Relaxed structures: Ta3Mo5

In Ta3Mo5, every Ta atom was replaced by Ti, Nb or W. Each began in the structure of Ta3Mo5, and the atoms and the lattice relaxed within its symmetry.

Ta3Mo5 (C2), relaxed in PBEsol:
{"group": "C2", "cell": {"a": 5.496, "b": 9.032, "c": 5.492, "beta": 109.26}, "sites": [["Mo", "2a", 0, 0.5094, 0], ["Mo", "2b", 0, 0.0097, 0.5], ["Mo", "2b", 0, 0.5019, 0.5], ["Mo", "4c", 0.2481, 0.2532, 0.7489], ["Ta", "2a", 0, 0.9999, 0], ["Ta", "4c", 0.2476, 0.7579, 0.7487]]}

Ta3Mo5 (C2), relaxed in r2SCAN+SOC:
{"group": "C2", "cell": {"a": 5.529, "b": 9.101, "c": 5.522, "beta": 109.21}, "sites": [["Mo", "2a", 0, 0.5098, 0], ["Mo", "2b", 0, 0.0103, 0.5], ["Mo", "2b", 0, 0.5015, 0.5], ["Mo", "4c", 0.2478, 0.2529, 0.7489], ["Ta", "2a", 0, 0.9992, 0], ["Ta", "4c", 0.2473, 0.7582, 0.7488]]}

Ta3Mo5 (C2), relaxed in HSE06:
{"group": "C2", "cell": {"a": 5.488, "b": 9.14, "c": 5.48, "beta": 108.94}, "sites": [["Mo", "2a", 0, 0.5103, 0], ["Mo", "2b", 0, 0.0112, 0.5], ["Mo", "2b", 0, 0.501, 0.5], ["Mo", "4c", 0.2475, 0.2525, 0.7487], ["Ta", "2a", 0, 0.9985, 0], ["Ta", "4c", 0.2468, 0.7585, 0.7491]]}

Ta3Mo5 (C2), relaxed in HSEsol:
{"group": "C2", "cell": {"a": 5.456, "b": 9.073, "c": 5.448, "beta": 108.99}, "sites": [["Mo", "2a", 0, 0.5101, 0], ["Mo", "2b", 0, 0.0109, 0.5], ["Mo", "2b", 0, 0.5012, 0.5], ["Mo", "4c", 0.2476, 0.2527, 0.7487], ["Ta", "2a", 0, 0.9988, 0], ["Ta", "4c", 0.247, 0.7584, 0.7491]]}

Ti3Mo5 (C2), relaxed in PBEsol:
{"group": "C2", "cell": {"a": 5.365, "b": 8.995, "c": 5.37, "beta": 108.73}, "sites": [["Mo", "2a", 0, 0.5124, 0], ["Mo", "2b", 0, 0.0142, 0.5], ["Mo", "2b", 0, 0.4983, 0.5], ["Mo", "4c", 0.2482, 0.251, 0.749], ["Ti", "2a", 0, 0.9971, 0], ["Ti", "4c", 0.2451, 0.7595, 0.749]]}

Ti3Mo5 (C2), relaxed in r2SCAN+SOC:
{"group": "C2", "cell": {"a": 5.403, "b": 9.072, "c": 5.418, "beta": 108.63}, "sites": [["Mo", "2a", 0, 0.5135, 0], ["Mo", "2b", 0, 0.0153, 0.5], ["Mo", "2b", 0, 0.4974, 0.5], ["Mo", "4c", 0.2478, 0.2502, 0.749], ["Ti", "2a", 0, 0.9964, 0], ["Ti", "4c", 0.2447, 0.76, 0.7488]]}

Ti3Mo5 (C2), relaxed in HSE06:
{"group": "C2", "cell": {"a": 5.357, "b": 9.09, "c": 5.375, "beta": 108.21}, "sites": [["Mo", "2a", 0, 0.5152, 0], ["Mo", "2b", 0, 0.0165, 0.5], ["Mo", "2b", 0, 0.4964, 0.5], ["Mo", "4c", 0.2479, 0.2494, 0.7486], ["Ti", "2a", 0, 0.9955, 0], ["Ti", "4c", 0.2443, 0.7603, 0.749]]}

Ti3Mo5 (C2), relaxed in HSEsol:
{"group": "C2", "cell": {"a": 5.323, "b": 9.018, "c": 5.336, "beta": 108.25}, "sites": [["Mo", "2a", 0, 0.5148, 0], ["Mo", "2b", 0, 0.0161, 0.5], ["Mo", "2b", 0, 0.4967, 0.5], ["Mo", "4c", 0.2481, 0.2497, 0.7487], ["Ti", "2a", 0, 0.9957, 0], ["Ti", "4c", 0.2444, 0.7602, 0.749]]}

Nb3Mo5 (C2), relaxed in PBEsol:
{"group": "C2", "cell": {"a": 5.497, "b": 9.023, "c": 5.49, "beta": 109.35}, "sites": [["Mo", "2a", 0, 0.5086, 0], ["Mo", "2b", 0, 0.0087, 0.5], ["Mo", "2b", 0, 0.5025, 0.5], ["Mo", "4c", 0.2488, 0.2537, 0.7488], ["Nb", "2a", 0, 0.0016, 0], ["Nb", "4c", 0.2488, 0.7571, 0.7486]]}

Nb3Mo5 (C2), relaxed in r2SCAN+SOC:
{"group": "C2", "cell": {"a": 5.534, "b": 9.098, "c": 5.532, "beta": 109.32}, "sites": [["Mo", "2a", 0, 0.509, 0], ["Mo", "2b", 0, 0.0092, 0.5], ["Mo", "2b", 0, 0.502, 0.5], ["Mo", "4c", 0.2486, 0.2535, 0.7487], ["Nb", "2a", 0, 0.001, 0], ["Nb", "4c", 0.2485, 0.7573, 0.7485]]}

Nb3Mo5 (C2), relaxed in HSE06:
{"group": "C2", "cell": {"a": 5.494, "b": 9.078, "c": 5.496, "beta": 109.25}, "sites": [["Mo", "2a", 0, 0.5094, 0], ["Mo", "2b", 0, 0.0096, 0.5], ["Mo", "2b", 0, 0.5017, 0.5], ["Mo", "4c", 0.2484, 0.2533, 0.7486], ["Nb", "2a", 0, 0.0006, 0], ["Nb", "4c", 0.2483, 0.7576, 0.7488]]}

Nb3Mo5 (C2), relaxed in HSEsol:
{"group": "C2", "cell": {"a": 5.464, "b": 9.008, "c": 5.468, "beta": 109.32}, "sites": [["Mo", "2a", 0, 0.5092, 0], ["Mo", "2b", 0, 0.0094, 0.5], ["Mo", "2b", 0, 0.5018, 0.5], ["Mo", "4c", 0.2485, 0.2534, 0.7486], ["Nb", "2a", 0, 0.0008, 0], ["Nb", "4c", 0.2484, 0.7575, 0.7488]]}

W3Mo5 (C2), relaxed in r2SCAN:
{"group": "C2", "cell": {"a": 5.469, "b": 8.938, "c": 5.465, "beta": 109.47}, "sites": [["Mo", "2a", 0, 0.5054, 0], ["Mo", "2b", 0, 0.0053, 0.5], ["Mo", "2b", 0, 0.5055, 0.5], ["Mo", "4c", 0.2495, 0.2554, 0.7502], ["W", "2a", 0, 0.0052, 0], ["W", "4c", 0.2496, 0.7554, 0.75]]}

W3Mo5 (C2), relaxed in PBEsol:
{"group": "C2", "cell": {"a": 5.438, "b": 8.89, "c": 5.427, "beta": 109.45}, "sites": [["Mo", "2a", 0, 0.5053, 0], ["Mo", "2b", 0, 0.0052, 0.5], ["Mo", "2b", 0, 0.5056, 0.5], ["Mo", "4c", 0.2496, 0.2554, 0.7501], ["W", "2a", 0, 0.0052, 0], ["W", "4c", 0.2496, 0.7554, 0.7499]]}

W3Mo5 (C2), relaxed in r2SCAN+SOC:
{"group": "C2", "cell": {"a": 5.47, "b": 8.939, "c": 5.466, "beta": 109.47}, "sites": [["Mo", "2a", 0, 0.5054, 0], ["Mo", "2b", 0, 0.0054, 0.5], ["Mo", "2b", 0, 0.5054, 0.5], ["Mo", "4c", 0.2495, 0.2553, 0.7501], ["W", "2a", 0, 0.0051, 0], ["W", "4c", 0.2494, 0.7555, 0.7501]]}

W3Mo5 (C2), relaxed in HSE06:
{"group": "C2", "cell": {"a": 5.449, "b": 8.901, "c": 5.446, "beta": 109.49}, "sites": [["Mo", "2a", 0, 0.5058, 0], ["Mo", "2b", 0, 0.0055, 0.5], ["Mo", "2b", 0, 0.5052, 0.5], ["Mo", "4c", 0.2492, 0.2552, 0.7502], ["W", "2a", 0, 0.0046, 0], ["W", "4c", 0.2492, 0.7557, 0.7498]]}

W3Mo5 (C2), relaxed in HSEsol:
{"group": "C2", "cell": {"a": 5.418, "b": 8.852, "c": 5.413, "beta": 109.49}, "sites": [["Mo", "2a", 0, 0.5058, 0], ["Mo", "2b", 0, 0.0055, 0.5], ["Mo", "2b", 0, 0.5052, 0.5], ["Mo", "4c", 0.2492, 0.2552, 0.7502], ["W", "2a", 0, 0.0047, 0], ["W", "4c", 0.2493, 0.7557, 0.7498]]}

W3Mo5 (C2), held on the lattice of Ta3Mo5, relaxed in r2SCAN:
{"group": "C2", "cell": {"a": 5.529, "b": 9.099, "c": 5.524, "beta": 109.21}, "sites": [["Mo", "2a", 0, 0.5052, 0], ["Mo", "2b", 0, 0.005, 0.5], ["Mo", "2b", 0, 0.5058, 0.5], ["Mo", "4c", 0.2496, 0.2555, 0.7503], ["W", "2a", 0, 0.0054, 0], ["W", "4c", 0.2496, 0.7553, 0.7502]]}

W3Mo5 (C2), held on the lattice of Ta3Mo5, relaxed in PBEsol:
{"group": "C2", "cell": {"a": 5.496, "b": 9.032, "c": 5.492, "beta": 109.26}, "sites": [["Mo", "2a", 0, 0.5051, 0], ["Mo", "2b", 0, 0.005, 0.5], ["Mo", "2b", 0, 0.5058, 0.5], ["Mo", "4c", 0.2497, 0.2555, 0.7502], ["W", "2a", 0, 0.0054, 0], ["W", "4c", 0.2497, 0.7553, 0.75]]}

W3Mo5 (C2), held on the lattice of Ta3Mo5, relaxed in r2SCAN+SOC:
{"group": "C2", "cell": {"a": 5.529, "b": 9.101, "c": 5.522, "beta": 109.21}, "sites": [["Mo", "2a", 0, 0.5052, 0], ["Mo", "2b", 0, 0.0052, 0.5], ["Mo", "2b", 0, 0.5056, 0.5], ["Mo", "4c", 0.2496, 0.2554, 0.7503], ["W", "2a", 0, 0.0053, 0], ["W", "4c", 0.2495, 0.7554, 0.7502]]}

W3Mo5 (C2), held on the lattice of Ta3Mo5, relaxed in HSE06:
{"group": "C2", "cell": {"a": 5.488, "b": 9.14, "c": 5.48, "beta": 108.95}, "sites": [["Mo", "2a", 0, 0.5054, 0], ["Mo", "2b", 0, 0.0052, 0.5], ["Mo", "2b", 0, 0.5056, 0.5], ["Mo", "4c", 0.2493, 0.2554, 0.7503], ["W", "2a", 0, 0.005, 0], ["W", "4c", 0.2494, 0.7555, 0.75]]}

W3Mo5 (C2), held on the lattice of Ta3Mo5, relaxed in HSEsol:
{"group": "C2", "cell": {"a": 5.456, "b": 9.072, "c": 5.45, "beta": 109.02}, "sites": [["Mo", "2a", 0, 0.5054, 0], ["Mo", "2b", 0, 0.0052, 0.5], ["Mo", "2b", 0, 0.5056, 0.5], ["Mo", "4c", 0.2493, 0.2554, 0.7503], ["W", "2a", 0, 0.005, 0], ["W", "4c", 0.2494, 0.7555, 0.75]]}
